Relaxed structures: Si5Ge4Sn

The amount of Ga in Si5Ge4Sn was varied, by putting it in place of one Si atom (site 3 of 5) in cells of 20 and 10 atoms. In each cell the atoms and the lattice relaxed.

Si5Ge4Sn (Imm2), relaxed in LDA (VASP):
{"group": "Imm2", "cell": {"a": 3.967, "b": 3.975, "c": 28.071}, "sites": [["Ge", "2a", 0, 0, 0.2547], ["Ge", "2a", 0, 0, 0.4523], ["Ge", "2a", 0, 0, 0.8556], ["Ge", "2b", 0, 0.5, 0.3047], ["Si", "2a", 0, 0, 0.0474], ["Si", "2a", 0, 0, 0.6401], ["Si", "2b", 0, 0.5, 0.094], ["Si", "2b", 0, 0.5, 0.501], ["Si", "2b", 0, 0.5, 0.9038], ["Sn", "2b", 0, 0.5, 0.6965]]}

Ga substituting for Si (site 3 of 5) in Si5Ge4Sn (Imm2), 10% Ga, relaxed in PBE (our DFT code):
20
Lattice="-4.0234 -4.0142 0 -4.0202 4.011 0 2.0101 -2.0055 -14.4394" pbc="T T T"
Si 0 -3.99 -14.417
Si -0.001 -0.023 -14.417
Ga -4.023 -2.008 -13.09
Si -0.001 -2.006 -13.098
Si -1.978 -2.006 -11.728
Si -2.044 2.005 -11.728
Si -2.013 -4.013 -10.427
Si -2.011 -0.001 -10.422
Sn -4.02 -3.984 -8.781
Sn -4.025 -0.032 -8.781
Ge -4.021 2.005 -7.093
Ge -4.023 -2.008 -7.039
Ge -1.999 -2 -5.628
Ge -2.023 1.998 -5.628
Ge -6.033 -0.002 -4.159
Ge -2.011 -0.001 -4.127
Si -4.006 -4.01 -2.767
Si -4.04 -0.006 -2.767
Ge -4.023 -2.008 -1.366
Ge -4.021 2.005 -1.372

Ga substituting for Si (site 3 of 5) in Si5Ge4Sn (Imm2), 20% Ga, relaxed in PBE (our DFT code):
10
Lattice="0 3.9508 0 -4.0266 0 0 2.0133 1.9754 14.8083" pbc="T T T"
Ga -2.013 3.951 1.397
Si 0 3.951 2.851
Si 0 1.975 4.171
Sn -2.013 1.975 5.815
Ge -2.013 3.951 7.612
Ge 0 3.951 9.046
Ge 0 1.975 10.551
Si -2.013 1.975 11.923
Ge -2.013 3.951 13.351
Si 0 3.951 14.728

Ga substituting for Si (site 3 of 5) in Si5Ge4Sn (Imm2), 20% Ga, relaxed in LDA (VASP):
10
Lattice="0 3.9145 0 -3.9581 0 0 1.9791 1.9573 14.4702" pbc="T T T"
Ga -1.979 3.915 1.364
Si 0 3.915 2.774
Si 0 1.957 4.074
Sn -1.979 1.957 5.705
Ge -1.979 3.915 7.42
Ge 0 3.915 8.828
Ge 0 1.957 10.297
Si -1.979 1.957 11.652
Ge -1.979 3.915 13.055
Si 0 3.915 14.418
